Relaxed structures: ZnAl2O4

The amount of Si in ZnAl2O4 was varied, by putting it in place of one Al atom in cells of 28 and 14 atoms. In each cell the atoms and the lattice relaxed.

Si substituting for Al in ZnAl2O4 (Fd-3m), 12.5% Si, relaxed in PBEsol (GPAW):
{"group": "P2/m", "cell": {"a": 5.746, "b": 5.781, "c": 8.148, "beta": 90.57}, "sites": [["Al", "1a", 0, 0, 0], ["Al", "1f", 0, 0.5, 0.5], ["Al", "1h", 0.5, 0.5, 0.5], ["Al", "4o", 0.2522, 0.2515, 0.7492], ["O", "2m", 0.0328, 0, 0.7665], ["O", "2m", 0.4795, 0, 0.7755], ["O", "2n", 0.0316, 0.5, 0.7373], ["O", "2n", 0.4731, 0.5, 0.7362], ["O", "4o", 0.2507, 0.2774, 0.5148], ["O", "4o", 0.2641, 0.2132, 0.989], ["Si", "1d", 0.5, 0, 0], ["Zn", "2m", 0.2472, 0, 0.3751], ["Zn", "2n", 0.2474, 0.5, 0.1258]]}

Si substituting for Al in ZnAl2O4 (Fd-3m), 25% Si, relaxed in PBEsol (GPAW):
{"group": "R-3m", "cell": {"a": 5.87, "c": 13.667}, "sites": [["Al", "9e", 0, 0.5, 0], ["O", "6c", 0, 0, 0.2621], ["O", "18h", 0.0534, 0.5267, 0.2498], ["Si", "3b", 0, 0, 0.5], ["Zn", "6c", 0, 0, 0.1161]]}
